Relaxed structures: TiPtGe

In TiPtGe, one Pt atom in 8 was replaced by Na, Sc or Zr. All runs used one cell of 24 atoms, in which the atoms and the lattice relaxed.

Na substituting for Pt in TiPtGe (F-43m), 1 in 8, spin-polarized, relaxed in r2SCAN (VASP):
{"group": "F-43m", "cell": {"a": 11.959}, "sites": [["Ge", "16e", 0.1229, 0.1229, 0.8771], ["Ge", "16e", 0.126, 0.126, 0.374], ["Na", "4d", 0.25, 0.25, 0.75], ["Pt", "4c", 0.25, 0.25, 0.25], ["Pt", "24f", 0, 0, 0.2517], ["Ti", "16e", 0.123, 0.123, 0.623], ["Ti", "16e", 0.1246, 0.1246, 0.1246]]}

Na substituting for Pt in TiPtGe (F-43m), 1 in 8, spin-polarized, relaxed in PBEsol (GPAW):
{"group": "F-43m", "cell": {"a": 11.906}, "sites": [["Ge", "16e", 0.1225, 0.1225, 0.8775], ["Ge", "16e", 0.126, 0.126, 0.374], ["Na", "4d", 0.25, 0.25, 0.75], ["Pt", "4c", 0.25, 0.25, 0.25], ["Pt", "24f", 0, 0, 0.2515], ["Ti", "16e", 0.122, 0.122, 0.622], ["Ti", "16e", 0.1247, 0.1247, 0.1247]]}

Sc substituting for Pt in TiPtGe (F-43m), 1 in 8, spin-polarized, relaxed in r2SCAN (VASP):
{"group": "F-43m", "cell": {"a": 12.033}, "sites": [["Ge", "16e", 0.1234, 0.1234, 0.8766], ["Ge", "16e", 0.1271, 0.1271, 0.3729], ["Pt", "4c", 0.25, 0.25, 0.25], ["Pt", "24f", 0, 0, 0.2508], ["Sc", "4d", 0.25, 0.25, 0.75], ["Ti", "16e", 0.1174, 0.1174, 0.6174], ["Ti", "16e", 0.1238, 0.1238, 0.1238]]}

Sc substituting for Pt in TiPtGe (F-43m), 1 in 8, spin-polarized, relaxed in PBEsol (GPAW):
{"group": "F-43m", "cell": {"a": 11.96}, "sites": [["Ge", "16e", 0.1238, 0.1238, 0.8762], ["Ge", "16e", 0.1268, 0.1268, 0.3732], ["Pt", "4c", 0.25, 0.25, 0.25], ["Pt", "24f", 0, 0, 0.2508], ["Sc", "4d", 0.25, 0.25, 0.75], ["Ti", "16e", 0.1182, 0.1182, 0.6182], ["Ti", "16e", 0.124, 0.124, 0.124]]}

Zr substituting for Pt in TiPtGe (F-43m), 1 in 8, spin-polarized, relaxed in r2SCAN (VASP):
{"group": "F-43m", "cell": {"a": 12.046}, "sites": [["Ge", "16e", 0.1227, 0.1227, 0.8773], ["Ge", "16e", 0.127, 0.127, 0.373], ["Pt", "4c", 0.25, 0.25, 0.25], ["Pt", "24f", 0, 0, 0.2501], ["Ti", "16e", 0.1177, 0.1177, 0.6177], ["Ti", "16e", 0.1242, 0.1242, 0.1242], ["Zr", "4d", 0.25, 0.25, 0.75]]}

Zr substituting for Pt in TiPtGe (F-43m), 1 in 8, spin-polarized, relaxed in PBEsol (GPAW):
{"group": "F-43m", "cell": {"a": 11.971}, "sites": [["Ge", "16e", 0.1229, 0.1229, 0.8771], ["Ge", "16e", 0.1267, 0.1267, 0.3733], ["Pt", "4c", 0.25, 0.25, 0.25], ["Pt", "24f", 0, 0, 0.2502], ["Ti", "16e", 0.1186, 0.1186, 0.6186], ["Ti", "16e", 0.1244, 0.1244, 0.1244], ["Zr", "4d", 0.25, 0.25, 0.75]]}
